Relaxed structures: Ag2Ga2SSe3

In Ag2Ga2SSe3, a fraction x of the S atoms was replaced by Te. Every composition used one cell of 16 atoms with 2 of these sites, and the atoms and the lattice relaxed.

Ag2Ga2SSe3 (P1), relaxed in r2SCAN (VASP):
16
Lattice="-6.3593 -2.8206 -0.2312 -3.7527 2.9467 -5.3975 2.6874 -5.7017 -5.0487" pbc="T T T"
Se -4.756 -4.705 -9.498
Ag -3.506 -2.504 -9.298
Ag -6.567 -3.048 -8.872
S -2.267 -1.26 -7.623
Ga -4.304 -5.668 -7.454
Ag -4.108 0.342 -7.059
Se -6.014 -1.464 -6.87
Se 0.129 -4.319 -6.379
Ga -1.804 -2.726 -6.066
Se -3.696 -4.285 -5.386
Ga -5.671 -2.664 -4.926
Se -3.923 1.71 -4.934
Se -1.198 -1.389 -3.939
Ga -3.213 0.073 -3.477
S -5.057 -1.453 -2.908
Ag -4.584 -3.363 -1.287

Ag2Ga2SSe3 (P1), relaxed in PBEsol (VASP):
16
Lattice="-6.2805 -2.7986 -0.2146 -3.6819 2.8923 -5.2952 2.6906 -5.7098 -5.0523" pbc="T T T"
Se -4.647 -4.764 -9.469
Ag -3.423 -2.583 -9.192
Ag -6.371 -3.105 -8.726
S -2.198 -1.27 -7.603
Ga -4.212 -5.688 -7.383
Ag -3.972 0.274 -6.906
Se -5.899 -1.469 -6.811
Se 0.154 -4.346 -6.323
Ga -1.759 -2.732 -6.012
Se -3.614 -4.307 -5.318
Ga -5.578 -2.691 -4.854
Se -3.883 1.721 -4.862
Se -1.167 -1.423 -3.876
Ga -3.172 0.049 -3.412
S -4.987 -1.472 -2.844
Ag -4.523 -3.364 -1.28

Ag4Ga4TeSSe6 (P1), relaxed in PBEsol (VASP):
16
Lattice="-6.5588 -2.9362 -0.1907 -3.7603 2.8904 -5.3016 2.7835 -5.8784 -5.1775" pbc="T T T"
Ag -2.905 -3.008 -9.743
Se -4.961 -4.432 -9.243
Ag -7.096 -3.195 -8.608
S -2.393 -1.656 -7.792
Ga -4.465 -5.788 -7.426
Ag -4.247 -0.18 -7.249
Se -6.294 -1.622 -6.766
Se 0.193 -4.417 -6.549
Ga -1.836 -2.918 -6.074
Ag -8.197 -0.269 -5.845
Se -3.784 -4.474 -5.358
Se -3.774 1.366 -5.293
Ga -5.799 -2.973 -4.946
Se -1.17 -1.539 -4.012
Ga -3.131 0.061 -3.48
Te -5.15 -1.589 -2.693

Ag2Ga2TeSe3 (P1), relaxed in PBEsol (VASP):
16
Lattice="-6.48 -2.8881 -0.1903 -3.785 3.0073 -5.4023 2.7979 -5.8902 -5.1509" pbc="T T T"
Se -4.791 -4.915 -9.571
Ag -3.547 -2.727 -9.649
Ag -6.389 -3.062 -8.962
Te -2.319 -1.128 -7.937
Ga -4.361 -5.768 -7.44
Ag -4.315 0.435 -7.035
Se -6.038 -1.543 -6.896
Se 0.178 -4.382 -6.51
Ag -8.374 -0.796 -6.377
Ga -1.804 -2.816 -6.11
Se -3.685 -4.405 -5.41
Ga -5.718 -2.858 -4.985
Se -4.041 1.761 -4.918
Se -1.183 -1.428 -4
Ga -3.151 0.145 -3.493
Te -5.065 -1.625 -2.666
